Magnetic moments of NiTi2As2O10 (P21/c)

The starting structure is that of MgTi2P2O10 (P21/c), with Mg replaced by Ni, and P replaced by As.

VASP relaxed the atoms and the lattice in PBE+U, with PBE PAW potentials (O, Ti_pv, Ni_pv, As), a 520 eV cutoff, Gaussian smearing of 0.05 eV, U = 6.2 eV on Ni d and 4×3×4 k-points along the computed cell's own vectors. r2SCAN was run once at that geometry, with no U, from the same starting spins. The spins are collinear and spin–orbit coupling is left out, so no moment has an orbital part. An atom's moment is the part within a sphere round it, so the atoms' moments needn't add up to the cell's. In a test, such moments on V to Ni lay typically 0.2 to 0.4 μB from measured ordered moments. In a test, a search of spin orders like the one below ended with antiparallel spins for three in four known antiferromagnets, and with parallel ones for seven in eight ferromagnets.

Computing times, on virtual CPUs of a shared Intel Xeon server
Method | k-points | Work | Runs | Total CPU time
PBE+U (VASP) | 4×3×4 | 1 cell of 30 atoms, relaxed | 3 | 2.8 h
r2SCAN (VASP) | 4×3×4 | 1 cell of 30 atoms, fixed geometry | 1 | 1.8 h
A total includes any relaxation, mostly from another method's geometry, and further runs for band edges, spin states, other properties or references, whose cells and meshes can differ.

The PBE+U formation energy is against the pure elements, each relaxed by the same method but with no U on Ni. It includes the fitted corrections of Wang et al. (2021) that the Materials Project uses: −0.687 eV for each O and −2.541 eV for each Ni. In a test on known compounds, such values lay typically 0.05 eV per atom from measured enthalpies, and over 0.18 in one case of ten. It doesn't show whether the crystal is stable against other compounds.

The crystal is monoclinic (P21/c). Its 30-atom cell in POSCAR format:
NiTi2As2O10
1.0
7.6153 0 0.0937
0 7.6559 0
-3.6996 0 6.6152
O Ti Ni As
20 4 2 4
Direct
0.4601 0.7527 0.5863
0.9475 0.2684 0.6004
0.9475 0.2316 0.1004
0.7549 0.4949 0.8164
0.4601 0.7473 0.0863
0.7745 0.5052 0.2003
0.0525 0.7684 0.8996
0.2255 0.4948 0.7997
0.2185 0.3336 0.4921
0.2185 0.1664 0.9921
0.2255 0.0052 0.2997
0.7549 0.0051 0.3164
0.7815 0.6664 0.5079
0.2451 0.5051 0.1836
0.5399 0.2473 0.4137
0.7815 0.8336 0.0079
0.7745 0.9948 0.7003
0.5399 0.2527 0.9137
0.0525 0.7316 0.3996
0.2451 0.9949 0.6836
0.2561 0.2756 0.2899
0.7439 0.7244 0.7101
0.2561 0.2244 0.7899
0.7439 0.7756 0.2101
0 0 0
0 0.5 0.5
0.7515 0.3748 0.0048
0.7515 0.1252 0.5048
0.2485 0.6252 0.9952
0.2485 0.8748 0.4952

Spin moments in μB, in the same order of atoms:
PBE+U: 0.00 0.02 0.02 0.00 0.00 0.02 0.02 0.02 0.02 0.02 0.02 0.00 0.02 0.00 0.00 0.02 0.02 0.00 0.02 0.00 0.02 0.02 0.02 0.02 1.80 1.80 0.01 0.01 0.01 0.01
r2SCAN: 0.00 0.03 0.03 0.00 0.00 0.04 0.03 0.04 0.04 0.04 0.04 0.00 0.04 0.00 0.00 0.04 0.04 0.00 0.03 0.00 0.02 0.02 0.02 0.02 1.69 1.69 0.01 0.01 0.01 0.01

Net spin moment of the 30-atom cell: PBE+U gives 4.00 μB, r2SCAN gives 4.00 μB
Formation energy: PBE+U gives −2.362 eV/atom
Volume: PBE+U gives 12.94 Å³ per atom

In PBE+U the state given has parallel spins, and a gap at the computed k-points. Its spins started with sizes of 0.6 μB on Ti and 3 μB on Ni. The crystal was first relaxed from a start with parallel spins, and one other pattern of signs was then tried at that geometry. The first state is the one given. The other had antiparallel spins that cancel, and lay within 1 meV per atom of Ni of it, above or below. So small a difference leaves the true order open. The relaxation kept the symmetry of the atoms and their starting spins. Any distortions of under 0.02 Å were then averaged out.